Relaxed structures: InGa2ScN4

A uniaxial stress strained InGa2ScN4 along [0001]. Positive strain is tensile. Indices refer to the conventional cell of the ordered crystal (P3m1). The atoms and the rest of the lattice relaxed, so that the only stress is the imposed one.

InGa2ScN4 (P3m1), -1% uniaxial strain along [0001], relaxed in PBEsol:
{"group": "P3m1", "cell": {"a": 3.352, "c": 10.707}, "sites": [["Ga", "1a", 0, 0, 0.4905], ["Ga", "1b", "1/3", "2/3", 0.2571], ["In", "1b", "1/3", "2/3", 0.7446], ["N", "1a", 0, 0, 0.204], ["N", "1a", 0, 0, 0.6709], ["N", "1b", "1/3", "2/3", 0.4391], ["N", "1b", "1/3", "2/3", 0.9459], ["Sc", "1a", 0, 0, 0.0079]]}

InGa2ScN4 (P3m1), -0.5% uniaxial strain along [0001], relaxed in PBEsol:
{"group": "P3m1", "cell": {"a": 3.348, "c": 10.761}, "sites": [["Ga", "1a", 0, 0, 0.4908], ["Ga", "1b", "1/3", "2/3", 0.2575], ["In", "1b", "1/3", "2/3", 0.7448], ["N", "1a", 0, 0, 0.2038], ["N", "1a", 0, 0, 0.6705], ["N", "1b", "1/3", "2/3", 0.4389], ["N", "1b", "1/3", "2/3", 0.9455], ["Sc", "1a", 0, 0, 0.0082]]}

InGa2ScN4 (P3m1), +0.5% uniaxial strain along [0001], relaxed in PBEsol:
{"group": "P3m1", "cell": {"a": 3.339, "c": 10.87}, "sites": [["Ga", "1a", 0, 0, 0.4914], ["Ga", "1b", "1/3", "2/3", 0.2582], ["In", "1b", "1/3", "2/3", 0.7453], ["N", "1a", 0, 0, 0.2034], ["N", "1a", 0, 0, 0.6698], ["N", "1b", "1/3", "2/3", 0.4385], ["N", "1b", "1/3", "2/3", 0.9446], ["Sc", "1a", 0, 0, 0.0088]]}

InGa2ScN4 (P3m1), +1% uniaxial strain along [0001], relaxed in PBEsol:
{"group": "P3m1", "cell": {"a": 3.334, "c": 10.924}, "sites": [["Ga", "1a", 0, 0, 0.4917], ["Ga", "1b", "1/3", "2/3", 0.2586], ["In", "1b", "1/3", "2/3", 0.7455], ["N", "1a", 0, 0, 0.2032], ["N", "1a", 0, 0, 0.6695], ["N", "1b", "1/3", "2/3", 0.4383], ["N", "1b", "1/3", "2/3", 0.9443], ["Sc", "1a", 0, 0, 0.009]]}

InGa2ScN4 (P3m1), +1% uniaxial strain along [0001], other dimensions held, relaxed in PBEsol:
{"group": "P3m1", "cell": {"a": 3.343, "c": 10.924}, "sites": [["Ga", "1a", 0, 0, 0.4917], ["Ga", "1b", "1/3", "2/3", 0.2585], ["In", "1b", "1/3", "2/3", 0.7453], ["N", "1a", 0, 0, 0.2032], ["N", "1a", 0, 0, 0.6697], ["N", "1b", "1/3", "2/3", 0.4384], ["N", "1b", "1/3", "2/3", 0.9444], ["Sc", "1a", 0, 0, 0.0088]]}
